Relaxed structures: MoN

In MoN, every Mo atom was replaced by Ta or W. Each began in the structure of MoN, and the atoms and the lattice relaxed within its symmetry.

TaN (P63/mmc), relaxed in PBEsol:
{"group": "P6_3/mmc", "cell": {"a": 2.907, "c": 11.613}, "sites": [["N", "4f", "1/3", "2/3", 0.1278], ["Ta", "2a", 0, 0, 0], ["Ta", "2b", 0, 0, 0.25]]}

TaN (P63/mmc), held on the lattice of MoN, relaxed in PBEsol:
{"group": "P6_3/mmc", "cell": {"a": 2.831, "c": 11.305}, "sites": [["N", "4f", "1/3", "2/3", 0.1275], ["Ta", "2a", 0, 0, 0], ["Ta", "2b", 0, 0, 0.25]]}
